Relaxed structures from a DFT study of Nb on Si's site in Si3N4 (P31c)

They can include metastable forms and reference structures, such as a clean host or a free molecule. Learned potentials proposed many of the starting structures, and made any amorphous part.

A periodic cell (N48NbSi35, charge +1), relaxed in r2SCAN:
84
Lattice="3.8763 -6.7139 5.6197 -7.7525 0 5.6197 -3.8763 -6.7139 -5.6197" pbc="T T T"
N -3.867 -6.745 -3.963
N -2.643 -8.881 -2.576
N -6.332 -6.687 -2.58
N -2.601 -4.6 -2.59
N -1.689 -11.275 -1.467
N -5.037 -9.342 -1.292
N -8.79 -6.374 -1.253
N -1.025 -6.374 -1.274
N -1.158 -2.624 -1.274
Si -3.603 -8.394 -1.202
N -3.88 -6.694 -1.177
Si -2.557 -5.577 -1.155
N -5.604 -4.398 -1.21
Si -5.518 -6.128 -1.147
Nb -1.294 -10.055 -0.045
Si -6.179 -9.595 -0.004
Si -7.975 -7.252 0.008
Si -0.187 -7.155 0.004
Si -5.228 -3.257 0.029
Si -2.308 -2.889 0.003
N -2.713 -8.776 0.235
N -6.333 -6.733 0.234
N -2.673 -4.574 0.226
N -5.559 -9.026 1.531
N -8.785 -7.011 1.541
N -1.041 -7.027 1.519
N -5.028 -4.075 1.546
N -1.689 -2.319 1.535
Si -10.296 -7.856 1.647
Si 0.335 -11.774 1.695
N -1.15 -10.89 1.703
Si -2.584 -7.8 1.677
Si -5.515 -7.291 1.656
N -3.894 -6.692 1.666
Si -3.571 -4.997 1.652
Si -1.635 -0.588 1.653
N -3.882 -11.188 2.499
N -7.74 -4.471 2.486
N -0.025 -4.507 2.459
Si 1.539 -3.858 2.703
Si -4.101 -12.873 2.824
Si -5.233 -10.156 2.803
Si -7.967 -6.153 2.811
Si -0.234 -6.196 2.814
Si -6.173 -3.815 2.805
Si -1.365 -3.457 2.799
Si -9.082 -3.436 2.811
Si -2.342 -10.539 2.902
N -6.523 -11.303 3.024
N -2.657 -8.838 3.042
N 1.371 -6.817 3.016
N -6.333 -6.698 3.045
N -2.638 -4.604 3.035
N -6.54 -2.134 3.035
N -4.996 -9.359 4.342
N -5.548 -4.388 4.323
Si -6.467 -12.309 4.435
N -1.029 -6.404 4.351
Si 2.231 -6.274 4.399
Si -5.492 -6.112 4.45
Si -3.548 -8.404 4.469
N -3.873 -6.71 4.467
Si -2.558 -5.586 4.459
Si -7.427 -1.727 4.462
N -7.618 -8.805 5.222
N -0.002 -8.947 5.314
N -3.869 -2.22 5.296
Si -6.125 -9.587 5.61
Si -0.228 -7.264 5.632
Si -5.209 -3.264 5.588
N -6.704 -11.242 5.801
N 1.424 -6.739 5.84
N -2.66 -4.568 5.838
N -6.5 -2.129 5.846
N -2.625 -8.808 5.855
N -6.308 -6.645 5.868
N -5.535 -9.036 7.135
N -5.029 -4.091 7.104
Si -5.499 -7.297 7.249
N -1.026 -7.011 7.167
Si -2.557 -7.825 7.279
N -3.877 -6.707 7.282
Si -3.565 -5.008 7.251
N -3.874 -6.75 10.074

A periodic cell (N48NbSi35, charge -1, atomic moments summing to 1.5 μB), relaxed in r2SCAN:
84
Lattice="3.8763 -6.7139 5.6197 -7.7525 0 5.6197 -3.8763 -6.7139 -5.6197" pbc="T T T"
N -3.866 -6.746 -3.982
N -2.693 -8.886 -2.616
N -6.342 -6.705 -2.569
N -2.56 -4.626 -2.593
N -5.042 -9.344 -1.295
N -8.793 -6.377 -1.251
N -1.014 -6.361 -1.264
N -1.15 -2.639 -1.271
Si -3.563 -8.417 -1.168
N -3.887 -6.689 -1.194
Si -2.555 -5.588 -1.156
N -5.663 -4.397 -1.159
Si -5.516 -6.123 -1.147
Nb -1.147 -10.176 -0.051
Si -6.172 -9.594 -0.004
Si -7.972 -7.251 0.01
Si -0.19 -7.184 0.011
Si -5.239 -3.255 0.04
Si -2.313 -2.89 0.001
N -2.724 -8.761 0.229
N -6.33 -6.74 0.238
N -2.683 -4.573 0.224
N -5.588 -9.025 1.547
N -8.78 -7.022 1.545
N -1.053 -7.016 1.519
N -1.703 -2.312 1.531
Si -10.308 -7.856 1.643
Si -2.582 -7.841 1.623
N -5.017 -4.061 1.558
Si 0.305 -11.76 1.71
Si -5.51 -7.29 1.663
N -3.896 -6.693 1.674
Si -3.569 -5.008 1.654
Si -1.634 -0.574 1.651
N -1.124 -10.913 1.852
N -0.059 -4.515 2.401
N -3.882 -11.184 2.511
N -7.725 -4.474 2.479
Si 1.508 -3.86 2.69
Si -4.097 -12.863 2.829
Si -5.229 -10.157 2.811
Si -7.97 -6.155 2.821
Si -0.24 -6.202 2.802
Si -6.169 -3.81 2.804
Si -1.363 -3.452 2.796
Si -9.075 -3.445 2.804
Si -2.33 -10.523 2.911
N -6.521 -11.306 3.028
N -2.662 -8.824 3.047
N 1.337 -6.886 3.023
N -2.651 -4.591 3.041
N -6.541 -2.129 3.029
N -6.327 -6.686 3.051
N 2.133 -4.622 4.033
N -4.967 -9.37 4.346
N -5.548 -4.378 4.318
Si -6.477 -12.304 4.45
N -1.032 -6.392 4.354
Si 2.219 -6.244 4.378
Si -3.543 -8.395 4.46
N -3.878 -6.7 4.477
Si -5.5 -6.105 4.467
Si -2.562 -5.578 4.461
Si -7.433 -1.719 4.456
N -7.538 -8.754 5.191
N -0.009 -8.947 5.314
N -3.863 -2.214 5.279
Si -6.123 -9.573 5.607
Si -0.227 -7.256 5.629
Si -5.204 -3.251 5.578
N -6.666 -11.247 5.818
N 1.423 -6.746 5.834
N -2.668 -4.566 5.844
N -6.49 -2.116 5.826
N -2.622 -8.787 5.858
N -6.311 -6.6 5.892
N -5.497 -9.039 7.133
N -5.038 -4.066 7.083
N -1.028 -7.002 7.169
Si -2.565 -7.807 7.28
Si -5.513 -7.3 7.255
N -3.888 -6.694 7.289
Si -3.587 -4.988 7.264
N -3.879 -6.753 10.069

A periodic cell (N48NbSi35, charge -3), relaxed in r2SCAN:
84
Lattice="3.8763 -6.7139 5.6197 -7.7525 0 5.6197 -3.8763 -6.7139 -5.6197" pbc="T T T"
Si -5.448 -6.988 -3.971
N -3.703 -6.783 -3.986
N -2.619 -8.882 -2.572
N -2.613 -4.567 -2.581
N -6.423 -6.855 -2.476
N -1.742 -11.29 -1.378
N -4.998 -9.327 -1.269
N -8.803 -6.396 -1.25
N -1.027 -6.348 -1.264
N -5.6 -4.359 -1.302
N -1.143 -2.616 -1.264
Si -3.538 -8.365 -1.18
N -3.892 -6.654 -1.197
Si -5.534 -6.088 -1.198
Si -2.572 -5.537 -1.157
Si -6.137 -9.579 0.006
Si -7.941 -7.248 -0.004
Si -0.22 -7.183 0.023
Si -5.268 -3.27 -0.032
Si -2.303 -2.79 0.045
N -2.695 -8.662 0.231
N -6.319 -6.684 0.238
N -2.658 -4.522 0.234
Nb -1.222 -10.125 0.321
N -1.06 -6.963 1.538
N -5.049 -4.061 1.523
N -1.665 -2.226 1.55
N -5.569 -8.996 1.557
N -8.704 -7.063 1.554
Si -3.562 -4.96 1.643
N -1.455 -11.863 1.705
Si 0.257 -11.708 1.688
Si -10.235 -7.893 1.655
Si -2.59 -7.814 1.681
Si -5.498 -7.252 1.654
N -3.895 -6.638 1.687
N -3.882 -11.177 2.509
N -7.747 -4.461 2.5
N -0.019 -4.466 2.463
Si -2.201 -10.498 2.621
Si -4.086 -12.862 2.838
Si -5.193 -10.141 2.836
Si -7.968 -6.151 2.824
Si -0.232 -6.149 2.807
Si 1.568 -3.859 2.825
Si -6.177 -3.801 2.798
Si -9.105 -3.419 2.823
Si -1.346 -3.376 2.784
N -6.504 -11.3 3.027
N 1.365 -6.797 2.985
N -2.638 -4.546 3.038
N -6.534 -2.122 3.033
N -2.767 -8.775 3.071
N -6.323 -6.663 3.053
N -1.034 -6.381 4.348
N -5.535 -4.367 4.319
Si -6.468 -12.306 4.445
N -5.034 -9.341 4.382
Si 2.219 -6.234 4.386
Si -2.559 -5.558 4.449
Si -3.593 -8.389 4.479
N -3.886 -6.668 4.506
Si -5.501 -6.092 4.465
Si -7.42 -1.712 4.474
N -0.042 -8.962 5.303
N -7.626 -8.786 5.263
N -3.836 -2.223 5.302
Si -0.236 -7.282 5.614
Si -5.179 -3.265 5.608
Si -6.189 -9.59 5.652
N 1.423 -6.906 5.731
N -6.623 -11.272 5.799
N -2.657 -4.551 5.843
N -6.457 -2.139 5.826
N -2.648 -8.799 5.859
N -6.326 -6.609 5.871
N -5.487 -9.017 7.14
N -5.022 -4.081 7.139
Si -5.507 -7.283 7.238
N -1.033 -6.995 7.153
Si -2.556 -7.813 7.273
N -3.876 -6.691 7.279
Si -3.554 -4.99 7.269
N -3.875 -6.747 10.051

A periodic cell (N48NbSi35, atomic moments summing to 0.8 μB), relaxed in r2SCAN:
84
Lattice="3.8763 -6.7139 5.6197 -7.7525 0 5.6197 -3.8763 -6.7139 -5.6197" pbc="T T T"
N -3.863 -6.748 -3.969
N -2.663 -8.886 -2.589
N -6.34 -6.7 -2.575
N -2.592 -4.601 -2.59
N -5.038 -9.343 -1.29
N -8.794 -6.377 -1.251
N -1.022 -6.359 -1.269
N -1.153 -2.632 -1.271
Si -3.583 -8.402 -1.185
N -3.886 -6.688 -1.189
Si -2.562 -5.577 -1.156
N -5.627 -4.397 -1.199
Si -5.519 -6.126 -1.15
Nb -1.228 -10.052 -0.053
Si -6.176 -9.596 -0.003
Si -7.975 -7.253 0.01
Si -0.181 -7.155 0.005
Si -5.235 -3.259 0.028
Si -2.31 -2.888 0.004
N -2.712 -8.733 0.233
N -6.333 -6.735 0.235
N -2.679 -4.572 0.227
N -5.569 -9.024 1.538
N -8.783 -7.017 1.544
N -1.041 -7.017 1.52
N -5.026 -4.069 1.549
N -1.693 -2.317 1.536
Si -10.301 -7.861 1.649
Si 0.319 -11.766 1.701
N -1.168 -10.942 1.733
Si -2.581 -7.807 1.659
Si -5.513 -7.289 1.659
N -3.897 -6.686 1.678
Si -3.572 -4.998 1.655
Si -1.633 -0.583 1.652
N -0.039 -4.511 2.437
N -3.89 -11.191 2.502
N -7.736 -4.472 2.482
Si 1.529 -3.869 2.723
Si -4.102 -12.874 2.827
Si -5.233 -10.158 2.807
Si -7.969 -6.154 2.816
Si -0.233 -6.196 2.811
Si -6.172 -3.814 2.804
Si -1.361 -3.456 2.801
Si -9.08 -3.438 2.809
Si -2.339 -10.545 2.888
N -6.524 -11.305 3.029
N -2.654 -8.839 3.039
N 1.358 -6.852 3.017
N -6.33 -6.689 3.047
N -2.644 -4.597 3.041
N -6.541 -2.134 3.032
N 2.16 -4.604 4.117
N -4.981 -9.366 4.342
N -5.545 -4.383 4.32
Si -6.475 -12.308 4.443
N -1.028 -6.401 4.354
Si 2.226 -6.265 4.386
Si -3.542 -8.405 4.46
N -3.872 -6.71 4.471
Si -5.491 -6.109 4.455
Si -2.558 -5.584 4.462
Si -7.427 -1.727 4.462
N -7.565 -8.759 5.179
N -0.006 -8.95 5.313
N -3.867 -2.22 5.294
Si -6.124 -9.578 5.607
Si -0.225 -7.264 5.632
Si -5.207 -3.264 5.592
N -6.69 -11.241 5.807
N 1.428 -6.755 5.835
N -2.666 -4.569 5.843
N -6.495 -2.128 5.84
N -2.625 -8.803 5.855
N -6.304 -6.612 5.88
N -5.519 -9.037 7.132
N -5.036 -4.084 7.105
Si -5.504 -7.297 7.249
N -1.027 -7.013 7.168
Si -2.561 -7.821 7.278
N -3.88 -6.703 7.285
Si -3.577 -5 7.26
N -3.874 -6.757 10.076

A periodic cell (N48NbSi35, charge -5), relaxed in r2SCAN:
84
Lattice="3.8763 -6.7139 5.6197 -7.7525 0 5.6197 -3.8763 -6.7139 -5.6197" pbc="T T T"
N -3.72 -6.774 -4.054
Si -5.465 -6.946 -3.947
N -2.667 -8.858 -2.611
N -2.591 -4.597 -2.563
N -6.464 -6.889 -2.451
N -1.693 -11.224 -1.481
N -5.044 -9.314 -1.306
N -8.847 -6.413 -1.25
N -1.029 -6.343 -1.262
N -1.17 -2.608 -1.272
Si -3.559 -8.38 -1.163
N -3.916 -6.663 -1.238
Si -5.551 -6.095 -1.178
N -5.637 -4.365 -1.24
Si -2.584 -5.569 -1.132
Si -6.15 -9.573 -0.006
Si -7.959 -7.253 -0.01
Si -0.189 -7.198 -0.001
Si -5.281 -3.232 -0.024
Si -2.325 -2.814 0.039
N -2.788 -8.725 0.215
N -6.351 -6.702 0.236
N -2.687 -4.517 0.225
Nb -1.198 -10.238 0.389
N -8.725 -7.058 1.542
N -1.004 -6.934 1.505
N -5.036 -3.966 1.532
N -1.693 -2.213 1.522
N -5.616 -9.008 1.554
Si -10.261 -7.881 1.629
Si -5.465 -7.243 1.65
Si -3.602 -5.006 1.641
Si 0.252 -11.697 1.729
Si -1.978 -8.404 1.662
N -3.971 -6.589 1.69
N -1.444 -11.882 1.904
N -0.037 -4.442 2.435
N -3.913 -11.2 2.542
N -7.756 -4.456 2.487
Si -2.246 -10.537 2.674
Si -5.213 -10.131 2.828
Si -7.983 -6.155 2.823
Si -0.232 -6.13 2.781
Si -6.187 -3.781 2.774
Si 1.549 -3.82 2.775
Si -9.119 -3.42 2.812
Si -1.381 -3.365 2.76
Si -4.113 -12.881 2.855
N -6.522 -11.294 3.018
N 1.362 -6.786 3.004
N -2.655 -4.53 3.023
N -6.573 -2.107 3.028
N -2.733 -8.81 3.136
N -6.361 -6.687 3.053
N -1.038 -6.361 4.33
N -5.554 -4.361 4.289
Si -6.5 -12.292 4.445
N -5.033 -9.338 4.378
Si -5.506 -6.093 4.431
Si 2.213 -6.149 4.388
Si -2.571 -5.549 4.414
Si -3.603 -8.369 4.467
N -3.891 -6.655 4.506
Si -7.455 -1.694 4.465
N -7.622 -8.785 5.203
N -0.042 -8.925 5.286
N -3.856 -2.222 5.275
Si -6.219 -9.578 5.63
Si -0.237 -7.243 5.607
Si -5.196 -3.258 5.568
N -6.628 -11.269 5.806
N 1.397 -6.78 5.76
N -2.669 -4.55 5.827
N -6.475 -2.136 5.799
N -2.669 -8.77 5.864
N -6.304 -6.587 5.858
N -5.501 -9.008 7.134
N -5.039 -4.056 7.092
Si -5.525 -7.27 7.239
N -1.05 -6.991 7.152
Si -2.579 -7.794 7.27
N -3.894 -6.672 7.281
Si -3.577 -4.97 7.256
N -3.902 -6.734 10.041

A periodic cell (N48NbSi35, charge -5, atomic moments summing to 1.3 μB), relaxed in r2SCAN:
84
Lattice="3.8763 -6.7139 5.6197 -7.7525 0 5.6197 -3.8763 -6.7139 -5.6197" pbc="T T T"
Si -5.46 -6.966 -3.951
N -3.71 -6.772 -4.023
N -2.65 -8.869 -2.61
N -2.592 -4.596 -2.567
N -6.466 -6.918 -2.44
N -1.673 -11.254 -1.463
N -5.016 -9.332 -1.288
N -8.826 -6.415 -1.251
N -1.023 -6.321 -1.262
N -5.641 -4.351 -1.269
N -1.155 -2.623 -1.271
Si -3.544 -8.373 -1.186
N -3.911 -6.653 -1.23
Si -5.548 -6.077 -1.217
Si -2.574 -5.555 -1.153
Si -6.132 -9.581 0.008
Si -7.93 -7.247 -0.016
Si -0.227 -7.237 -0.016
Si -5.282 -3.265 -0.026
Si -2.313 -2.804 0.042
N -2.728 -8.674 0.193
N -6.306 -6.693 0.238
N -2.674 -4.526 0.231
Nb -1.161 -10.185 0.396
N -8.696 -7.067 1.544
N -1.049 -6.954 1.516
N -5.037 -4.054 1.529
N -1.682 -2.227 1.539
N -5.585 -9.005 1.567
Si -10.245 -7.874 1.633
Si -3.562 -4.994 1.642
Si 0.204 -11.659 1.735
Si -2.519 -7.92 1.651
Si -5.471 -7.258 1.653
N -3.865 -6.667 1.684
N -1.498 -11.919 1.84
N -3.886 -11.178 2.548
N -7.755 -4.456 2.48
N -0.02 -4.459 2.451
Si -2.187 -10.465 2.606
Si -7.973 -6.151 2.823
Si -0.23 -6.151 2.785
Si -6.186 -3.805 2.783
Si 1.577 -3.839 2.803
Si -9.126 -3.422 2.802
Si -1.351 -3.379 2.772
Si -4.091 -12.858 2.851
Si -5.194 -10.139 2.865
N -6.506 -11.309 3.02
N 1.353 -6.809 2.998
N -6.312 -6.635 3.035
N -2.641 -4.553 3.034
N -6.545 -2.123 3.025
N -2.826 -8.762 3.1
N -1.04 -6.381 4.338
N -5.549 -4.36 4.306
Si -6.49 -12.308 4.448
N -5.059 -9.361 4.419
Si 2.214 -6.174 4.383
Si -2.567 -5.562 4.444
Si -3.642 -8.393 4.498
N -3.9 -6.657 4.523
Si -5.516 -6.089 4.472
Si -7.437 -1.708 4.464
N -7.629 -8.741 5.021
N -0.049 -8.955 5.309
N -3.831 -2.223 5.289
Si -0.234 -7.267 5.612
Si -5.179 -3.254 5.582
Si -6.314 -9.582 5.653
N 1.413 -6.859 5.733
N -6.642 -11.294 5.797
N -2.655 -4.553 5.84
N -6.457 -2.134 5.804
N -2.657 -8.788 5.867
N -6.338 -6.591 5.879
N -5.516 -9.008 7.131
N -5.027 -4.06 7.1
Si -5.529 -7.281 7.239
N -1.042 -6.988 7.154
Si -2.57 -7.799 7.272
N -3.892 -6.682 7.28
Si -3.57 -4.979 7.271
N -3.896 -6.754 10.036

A periodic cell (N48NbSi35, charge -4, atomic moments summing to 0.7 μB), relaxed in r2SCAN:
84
Lattice="3.8763 -6.7139 5.6197 -7.7525 0 5.6197 -3.8763 -6.7139 -5.6197" pbc="T T T"
Si -5.458 -6.975 -3.958
N -3.707 -6.78 -4.019
N -2.645 -8.877 -2.6
N -2.596 -4.59 -2.57
N -6.453 -6.892 -2.454
N -5.016 -9.332 -1.285
N -8.823 -6.401 -1.251
N -1.025 -6.344 -1.263
N -5.634 -4.351 -1.28
N -1.153 -2.619 -1.268
Si -3.546 -8.374 -1.182
N -3.911 -6.657 -1.22
Si -5.548 -6.076 -1.209
Si -2.578 -5.557 -1.155
Si -6.141 -9.579 0.001
Si -7.941 -7.245 -0.013
Si -0.23 -7.195 0.026
Si -5.28 -3.265 -0.033
Si -2.312 -2.8 0.042
N -2.704 -8.661 0.197
N -6.32 -6.686 0.238
N -2.67 -4.526 0.228
Nb -1.174 -10.197 0.318
N -8.704 -7.065 1.547
N -1.069 -6.944 1.532
N -5.045 -4.052 1.524
N -1.683 -2.222 1.543
N -5.584 -9.001 1.555
Si -10.244 -7.884 1.638
Si -2.569 -7.856 1.643
Si -3.568 -4.976 1.639
Si 0.223 -11.686 1.723
Si -5.492 -7.256 1.65
N -3.89 -6.649 1.678
N -1.48 -11.9 1.803
N -0.036 -4.464 2.442
N -3.886 -11.178 2.524
N -7.748 -4.462 2.492
Si -2.187 -10.474 2.596
Si -4.093 -12.859 2.845
Si -5.194 -10.143 2.836
Si -7.973 -6.154 2.824
Si -0.239 -6.148 2.798
Si 1.551 -3.851 2.799
Si -6.181 -3.8 2.788
Si -9.113 -3.427 2.814
Si -1.36 -3.377 2.772
N -6.513 -11.299 3.02
N 1.348 -6.816 2.987
N -6.324 -6.662 3.048
N -2.649 -4.549 3.035
N -6.544 -2.121 3.024
N -2.8 -8.761 3.065
N 2.134 -4.567 4.18
N -1.041 -6.376 4.345
N -5.544 -4.364 4.308
Si -6.485 -12.301 4.445
N -5.043 -9.344 4.383
Si 2.208 -6.209 4.376
Si -2.568 -5.557 4.445
Si -3.61 -8.386 4.472
N -3.896 -6.662 4.507
Si -5.512 -6.091 4.467
Si -7.432 -1.707 4.465
N -0.047 -8.956 5.306
N -7.622 -8.77 5.251
N -3.841 -2.222 5.292
Si -6.212 -9.589 5.644
Si -0.238 -7.272 5.614
Si -5.183 -3.261 5.591
N 1.415 -6.874 5.732
N -6.629 -11.276 5.798
N -2.665 -4.551 5.84
N -6.46 -2.137 5.809
N -2.655 -8.788 5.854
N -6.332 -6.591 5.878
N -5.488 -9.021 7.135
N -5.033 -4.07 7.117
Si -5.521 -7.286 7.236
N -1.042 -6.991 7.153
Si -2.567 -7.804 7.266
N -3.889 -6.685 7.276
Si -3.57 -4.983 7.267
N -3.89 -6.746 10.038

A periodic cell (N48NbSi35, charge +1), relaxed in r2SCAN:
84
Lattice="3.8763 -6.7139 5.6197 -7.7525 0 5.6197 -3.8763 -6.7139 -5.6197" pbc="T T T"
N -3.879 -6.723 -3.962
N -2.645 -8.858 -2.625
N -6.32 -6.676 -2.592
N -2.628 -4.605 -2.587
N -1.644 -11.144 -1.316
N -5.053 -9.323 -1.305
Si -3.576 -8.438 -1.25
N -8.794 -6.413 -1.289
N -1.04 -6.4 -1.271
N -1.166 -2.613 -1.277
Si -2.569 -5.584 -1.155
N -5.53 -4.439 -1.243
N -3.862 -6.742 -1.131
Si -5.501 -6.165 -1.147
Si -1.297 -10.055 -0.032
Si -6.17 -9.599 -0.008
Si -8.006 -7.27 -0.011
Si -0.164 -7.252 -0.048
Si -5.235 -3.251 -0.007
Si -2.318 -2.876 -0.014
N -2.644 -8.956 0.108
N -6.371 -6.741 0.212
N -2.692 -4.562 0.223
N -1.156 -10.817 1.539
N -5.495 -9.01 1.523
N -8.796 -7.002 1.523
N -0.928 -6.966 1.501
N -5.049 -3.997 1.547
N -1.702 -2.312 1.523
Si -10.311 -7.837 1.621
Nb -2.632 -7.85 1.647
Si -1.634 -0.579 1.639
Si 0.321 -11.74 1.651
Si -5.606 -7.274 1.651
N -4.037 -6.568 1.66
Si -3.604 -4.903 1.657
N -3.878 -11.196 2.504
N -7.759 -4.463 2.498
N 0.013 -4.461 2.498
Si -4.099 -12.885 2.81
Si -2.287 -10.634 2.847
Si -5.227 -10.16 2.817
Si -8.008 -6.142 2.809
Si -0.171 -6.137 2.826
Si -6.198 -3.796 2.816
Si 1.597 -3.831 2.789
Si -9.109 -3.433 2.814
Si -1.352 -3.441 2.79
N -6.51 -11.303 3.025
N 1.444 -6.7 3.025
N -2.627 -4.596 3.027
N -6.548 -2.121 3.05
N -6.385 -6.71 3.054
N -2.63 -8.957 3.187
N -5.054 -9.337 4.348
N -1.019 -6.404 4.326
N -5.552 -4.402 4.323
Si -6.442 -12.304 4.446
N -3.858 -6.726 4.424
Si 2.264 -6.155 4.447
Si -5.492 -6.131 4.43
Si -3.595 -8.436 4.535
Si -2.548 -5.588 4.45
Si -7.443 -1.704 4.463
N -7.753 -8.95 5.304
N -0.01 -8.938 5.276
N -3.871 -2.242 5.322
Si -6.186 -9.608 5.63
Si -0.216 -7.257 5.613
Si -5.222 -3.282 5.608
N -6.566 -11.29 5.834
N -6.284 -6.745 5.817
N 1.425 -6.73 5.834
N -2.647 -4.574 5.836
N -6.499 -2.124 5.832
N -2.644 -8.831 5.882
N -1.017 -7.02 7.148
N -5.028 -4.109 7.131
N -5.569 -9.027 7.153
Si -2.545 -7.83 7.29
Si -5.488 -7.294 7.257
N -3.861 -6.712 7.261
Si -3.553 -5.013 7.254
N -3.867 -6.721 10.087

A periodic cell (N48NbSi35, charge -1, atomic moments summing to 1.5 μB), relaxed in r2SCAN:
84
Lattice="3.8763 -6.7139 5.6197 -7.7525 0 5.6197 -3.8763 -6.7139 -5.6197" pbc="T T T"
N -3.877 -6.724 -3.973
N -2.667 -8.867 -2.656
N -6.317 -6.697 -2.585
N -2.621 -4.621 -2.585
N -1.585 -11.156 -1.337
N -5.081 -9.296 -1.33
N -8.8 -6.42 -1.298
N -1.043 -6.405 -1.253
N -1.17 -2.611 -1.284
Si -3.555 -8.472 -1.229
N -5.507 -4.473 -1.221
N -3.855 -6.766 -1.136
Si -5.493 -6.186 -1.128
Si -2.572 -5.6 -1.134
Si -1.317 -10.04 -0.036
Si -6.165 -9.592 -0.019
N -2.66 -9.058 0.032
Si -8.025 -7.281 -0.016
Si -0.192 -7.265 0.014
Si -5.251 -3.223 -0.027
Si -2.325 -2.87 -0.019
N -6.413 -6.756 0.199
N -2.694 -4.543 0.216
N -1.143 -10.831 1.539
N -5.49 -8.999 1.519
N -8.81 -7.005 1.52
N -0.9 -6.976 1.517
N -1.69 -2.309 1.51
Si 0.323 -11.738 1.646
Si -10.322 -7.846 1.617
Si -5.621 -7.239 1.647
N -4.181 -6.437 1.641
N -5.027 -3.898 1.555
Si -1.632 -0.576 1.639
Nb -2.773 -7.861 1.655
Si -3.628 -4.89 1.65
N -3.85 -11.19 2.523
N -7.754 -4.473 2.506
N 0.022 -4.464 2.522
Si -4.083 -12.874 2.812
Si -5.2 -10.147 2.817
Si -8.025 -6.159 2.831
Si -0.183 -6.165 2.794
Si -6.189 -3.786 2.803
Si 1.6 -3.835 2.799
Si -9.109 -3.444 2.811
Si -1.347 -3.441 2.787
Si -2.254 -10.58 2.876
N -6.493 -11.301 3.01
N 1.456 -6.702 3.028
N -2.632 -4.574 3.017
N -6.428 -6.752 3.068
N -6.555 -2.116 3.06
N -2.488 -8.977 3.319
N -1.001 -6.369 4.339
N -5.56 -4.416 4.313
Si -6.438 -12.298 4.438
N -5.038 -9.335 4.351
N -3.847 -6.731 4.417
Si -5.494 -6.159 4.411
Si 2.273 -6.148 4.438
Si -2.545 -5.584 4.424
Si -3.547 -8.449 4.509
Si -7.448 -1.704 4.461
N -7.738 -8.962 5.303
N -0.008 -8.916 5.274
N -3.886 -2.254 5.324
Si -6.179 -9.604 5.622
Si -0.214 -7.237 5.609
Si -5.231 -3.3 5.602
N -6.537 -11.299 5.836
N -6.276 -6.755 5.808
N 1.434 -6.719 5.832
N -2.651 -4.571 5.824
N -6.503 -2.13 5.821
N -2.672 -8.828 5.92
N -5.028 -4.11 7.128
N -5.559 -9.033 7.154
N -1.012 -7.012 7.154
Si -3.548 -5.01 7.245
Si -2.546 -7.826 7.297
Si -5.494 -7.293 7.251
N -3.861 -6.705 7.27
N -3.859 -6.723 10.089

A periodic cell (N48NbSi35, charge -3), relaxed in r2SCAN:
84
Lattice="3.8763 -6.7139 5.6197 -7.7525 0 5.6197 -3.8763 -6.7139 -5.6197" pbc="T T T"
N -3.882 -6.736 -3.965
N -2.673 -8.876 -2.641
N -6.353 -6.801 -2.568
N -2.63 -4.633 -2.582
N -1.619 -11.137 -1.329
N -5.062 -9.331 -1.32
N -8.817 -6.45 -1.268
N -5.527 -4.524 -1.309
N -1.166 -2.62 -1.267
Si -3.553 -8.458 -1.205
N -3.878 -6.768 -1.178
N -1.043 -6.416 -1.24
Si -5.515 -6.195 -1.155
Si -2.587 -5.617 -1.134
Si -1.338 -10.015 -0.028
Si -6.182 -9.597 -0.026
Si -8.013 -7.285 0.005
Si -2.326 -2.885 0.003
N -2.626 -8.944 0.071
Si -0.228 -7.285 0.058
N -6.399 -6.762 0.212
N -2.672 -4.561 0.212
N -5.067 -3.938 1.449
N -1.153 -10.851 1.494
N -5.536 -9.007 1.482
N -8.8 -7.03 1.547
N -1.649 -2.324 1.511
Si 0.302 -11.745 1.65
Si -10.324 -7.853 1.629
N -0.921 -7.048 1.585
N -4.08 -6.536 1.597
Si -3.665 -4.92 1.608
Si -5.563 -7.263 1.65
Si -1.636 -0.595 1.653
Nb -2.784 -8.095 1.943
N -7.766 -4.479 2.51
N 0.014 -4.479 2.498
N -3.863 -11.27 2.551
Si -6.177 -3.786 2.735
Si -4.1 -12.928 2.84
Si -2.322 -10.465 2.793
Si -5.066 -10.06 2.816
Si -8.006 -6.167 2.847
Si -0.196 -6.179 2.815
Si 1.587 -3.841 2.79
Si -9.119 -3.451 2.829
Si -1.354 -3.459 2.785
N -6.461 -11.271 3.016
N 1.453 -6.689 3.05
N -2.657 -4.573 2.999
N -6.396 -6.743 3.061
N -6.559 -2.118 3.057
N -1.983 -8.958 3.695
N -5.581 -4.402 4.295
Si -6.431 -12.276 4.428
N -5.049 -9.395 4.427
Si -3.57 -8.454 4.363
N -3.858 -6.685 4.45
N -0.983 -6.313 4.379
Si -5.497 -6.146 4.428
Si -2.56 -5.571 4.425
Si 2.27 -6.135 4.458
Si -7.447 -1.701 4.457
Si -1.472 -9.82 5.329
N -7.737 -8.968 5.309
N 0.029 -8.895 5.343
N -3.897 -2.253 5.299
Si -0.213 -7.227 5.636
Si -5.238 -3.299 5.588
Si -6.187 -9.63 5.66
N -6.306 -6.738 5.827
N -2.668 -4.562 5.822
N -6.51 -2.129 5.829
N -6.535 -11.323 5.858
N -2.786 -8.817 5.934
N 1.439 -6.705 5.857
N -5.028 -4.096 7.127
N -5.604 -9.027 7.198
N -1.041 -7.024 7.165
Si -2.585 -7.834 7.272
Si -5.506 -7.284 7.263
N -3.881 -6.681 7.296
Si -3.527 -4.988 7.272
N -3.861 -6.713 10.094
